Co2TaAl3 (Cmmm)

Co2TaAl3 was derived from Ti2NbAl3 (Cmmm) by replacing Nb by Ta, then replacing Ti by Co.

The geometry is from r2SCAN (our DFT code, 500 eV cutoff) under symmetry constraints. Values from the hybrid HSE06 (our DFT code) and PBEsol (our DFT code) follow a separate relaxation.

Computing times, on virtual CPUs of a shared AMD EPYC server
Method | k-points | One run
r2SCAN (our DFT code) | 11×11×10 | 83 s on 1 CPU
PBEsol (our DFT code) | 11×11×10 | 43 s on 1 CPU
OFR2 (VASP) | 11×11×10 | not given
r2SCAN (our DFT code, second run) | 11×11×10 | 40 s on 1 CPU
HSE06 (our DFT code) | 9×9×8 | 31 s on 6 CPUs
HISS (our DFT code) | 9×9×8 | 44 s on 6 CPUs
RPA@r2SCAN (VASP) | n/a | not given
PBEsol+DMFT (w2dynamics) | 10×10×10 | not given
One run is the wall time to compute the 6-atom cell from scratch, at fixed geometry with those k-points, plus any analysis of its bands, orbitals and charges, which differs between methods. The RPA's time for a cell covers about twenty starts of its program, on the primitive cell and several k-meshes, which count as one run. DMFT's k-points and times are for primitive cells, which can have fewer atoms, and one run covers its bands and all the iterations of its loop.

The properties listed below are for a state with no moment on Co. HSE06 tends to make a metal's bands too wide and its moments too large, so a GGA is often nearer to measurement. The density of states is a broadened average over interpolated bands, and can be 20% or more from the value at the Fermi level itself.

The crystal is orthorhombic (Cmmm). Its primitive cell in POSCAR format:
Co2TaAl3
1.0
1.9179 -5.7245 0
1.9179 5.7245 0
0 0 3.6636
Al Co Ta
3 2 1
Direct
0.5 0.5 0.5
0.8237 0.1763 0.5
0.1763 0.8237 0.5
0.6657 0.3343 0
0.3343 0.6657 0
0 0 0

At 0 K, r2SCAN finds no imaginary vibration at the zone centre, though HSE06 finds it unstable against strain. The RPA's numerical error is about 5 meV per atom in a crystal with a clear gap and 15 in one without, or at times three times that, so it doesn't resolve smaller differences. Its formation energies count from magnetic elements whose own energies can be 0.1 to 0.2 eV per atom off. In RPA@r2SCAN (VASP), at the r2SCAN geometry, this crystal's formation energy from the elements is −0.221 eV/atom.

Property | Method and value
Formation energy (eV/atom) | r2SCAN gives −0.198, HSE06 gives −0.046, PBEsol gives −0.267
Volume per atom (Å³) | r2SCAN gives 13.41, HSE06 gives 13.35, PBEsol gives 13.32
Bulk modulus (GPa) | PBEsol gives 170
Density of states at E_F (states/eV per atom) | r2SCAN gives 0.65, HSE06 gives 0.45, PBEsol gives 0.69
Shear modulus (GPa) | PBEsol gives 64
Debye temperature from elasticity (K) | PBEsol gives 402

It has no band gap in r2SCAN, and the states at the Fermi level are mainly Co d and Ta d. It has none in HSE06 or HISS either. The force field EAM has no result, as it relaxes the parent to another structure. Dynamical mean-field theory (PBEsol+DMFT in w2dynamics; U = 7.3 eV and J = 0.88 eV on Co d) describes the paramagnet at 600 K. Such results depend on U and J. The paramagnet is a Fermi liquid. It has a mass enhancement of 1.4 and no large unscreened d moment.